GaAlBSb3 (Cm)

This crystal was built from GaAlBN3 (Cm; itself made from BN by substitution) by replacing N by Sb.

The geometry is from rev-vdW-DF2 (VASP, 520 eV cutoff) under symmetry constraints.

Computing times, on virtual CPUs of a shared server
Method | k-points | One run
rev-vdW-DF2 (VASP) | 9×9×9 | 4.3 min on 16 CPUs
r2SCAN (VASP) | 9×9×9 | 7.7 min on 16 CPUs
One run is the wall time to compute the 12-atom cell from scratch, at fixed geometry with those k-points, plus any analysis of its bands, orbitals and charges, which differs between methods.

An atom moved by 1.5 Å as the cell relaxed, so its bonds may not be those that it was built with. The cell's proportions changed by 98% as it relaxed. The density of states is a broadened average over interpolated bands, and can be 20% or more from the value at the Fermi level itself.

data_GaAlBSb3
_symmetry_space_group_name_H-M 'Cm'
_symmetry_Int_Tables_number 8
_cell_length_a 17.91
_cell_length_b 3.604
_cell_length_c 9.215
_cell_angle_alpha 90
_cell_angle_beta 97.92
_cell_angle_gamma 90
loop_
_atom_site_label
_atom_site_fract_x
_atom_site_fract_y
_atom_site_fract_z
B1 0.7712 0 0.7603
B2 0.5208 0 0.5639
Sb1 0.4793 0 0.7887
Sb2 0.8075 0 0.5303
Sb3 0.0986 0 0.5693
Sb4 0.6067 0 0.197
Sb5 0.872 0 0.1889
Sb6 0.2082 0 0.827
Al1 0.4773 0 0.3349
Al2 0.2012 0 0.3807
Ga1 0.8755 0 0.8939
Ga2 0.0817 0 0.9652

In rev-vdW-DF2 it is unstable against its elements.

Property | rev-vdW-DF2
Formation energy (eV/atom) | 0.271
Volume per atom (Å³) | 24.55
Density of states within 0.4 eV of E_F (states/eV per atom) | 0.31

It has no band gap in rev-vdW-DF2.